Relaxed structures: WSi

In WSi, every W atom was replaced by Mn or Mo. Each began in the structure of WSi, and the atoms and the lattice relaxed within its symmetry.

WSi (P213), relaxed in revTPSS (VASP):
{"group": "P2_13", "cell": {"a": 4.849}, "sites": [["Si", "4a", 0.098, 0.598, 0.902], ["W", "4a", 0.112, 0.112, 0.112]]}

WSi (P213), relaxed in TM (VASP):
{"group": "P2_13", "cell": {"a": 4.848}, "sites": [["Si", "4a", 0.098, 0.598, 0.902], ["W", "4a", 0.112, 0.112, 0.112]]}

MnSi (P213), spin-polarized, relaxed in r2SCAN (VASP):
{"group": "P2_13", "cell": {"a": 4.557}, "sites": [["Mn", "4a", 0.1106, 0.1106, 0.1106], ["Si", "4a", 0.0953, 0.5953, 0.9047]]}

MnSi (P213), spin-polarized, relaxed in revTPSS (VASP):
{"group": "P2_13", "cell": {"a": 4.459}, "sites": [["Mn", "4a", 0.1119, 0.1119, 0.1119], ["Si", "4a", 0.0958, 0.5958, 0.9042]]}

MoSi (P213), relaxed in r2SCAN (VASP):
{"group": "P2_13", "cell": {"a": 4.862}, "sites": [["Mo", "4a", 0.1133, 0.1133, 0.1133], ["Si", "4a", 0.0981, 0.5981, 0.9019]]}

MoSi (P213), relaxed in revTPSS (VASP):
{"group": "P2_13", "cell": {"a": 4.844}, "sites": [["Mo", "4a", 0.1119, 0.1119, 0.1119], ["Si", "4a", 0.0983, 0.5983, 0.9017]]}

MoSi (P213), relaxed in TM (VASP):
{"group": "P2_13", "cell": {"a": 4.845}, "sites": [["Mo", "4a", 0.1119, 0.1119, 0.1119], ["Si", "4a", 0.0983, 0.5983, 0.9017]]}

MnSi (P213), held on the lattice of WSi, spin-polarized, relaxed in r2SCAN (VASP):
{"group": "P2_13", "cell": {"a": 4.863}, "sites": [["Mn", "4a", 0.1143, 0.1143, 0.1143], ["Si", "4a", 0.0928, 0.5928, 0.9072]]}

MnSi (P213), held on the lattice of WSi, spin-polarized, relaxed in PBEsol (VASP):
{"group": "P2_13", "cell": {"a": 4.849}, "sites": [["Mn", "4a", 0.1182, 0.1182, 0.1182], ["Si", "4a", 0.0923, 0.5923, 0.9077]]}

MnSi (P213), held on the lattice of WSi, spin-polarized, relaxed in revTPSS (VASP):
{"group": "P2_13", "cell": {"a": 4.849}, "sites": [["Mn", "4a", 0.1165, 0.1165, 0.1165], ["Si", "4a", 0.0928, 0.5928, 0.9072]]}

MnSi (P213), held on the lattice of WSi, spin-polarized, relaxed in TM (VASP):
{"group": "P2_13", "cell": {"a": 4.848}, "sites": [["Mn", "4a", 0.1181, 0.1181, 0.1181], ["Si", "4a", 0.0928, 0.5928, 0.9072]]}
